Relaxed structures: TaSnSe4

Sheets with different numbers of (100) layers were taken from layered TaSnSe4, stacked as in the bulk. Indices refer to the conventional cell of the ordered crystal (P2/m). On the hexagonal axes of the simpler crystal in which Sn and Ta aren't told apart, (100) is of the type {0001}. Each sheet stands free in vacuum, and its atoms and in-plane lattice relaxed.

A sheet of TaSnSe4 (P2/m), 1 layer, relaxed in PBE+D3(BJ) (VASP):
6
Lattice="6.7537 0 0 0 3.6463 0 0 0 16.1398" pbc="T T F"
Se 2.059 0 6.498
Se 5.698 1.823 6.519
Ta 0 0 8.07
Sn 3.377 1.823 8.07
Se 4.694 0 9.641
Se 1.056 1.823 9.621

A sheet of TaSnSe4 (P2/m), 2 layers, relaxed in PBE+D3(BJ) (VASP):
12
Lattice="6.7632 0 0 0 3.6446 0 0 0 22.0426" pbc="T T F"
Se 2.012 0 6.467
Se 5.766 1.822 6.519
Sn 3.401 1.822 7.928
Ta 6.742 0 8.159
Se 4.665 0 9.602
Se 1.107 1.822 9.612
Se 2.229 0 12.441
Se 5.787 1.822 12.431
Ta 0.152 0 13.883
Sn 3.492 1.822 14.115
Se 1.127 1.822 15.524
Se 4.881 0 15.576
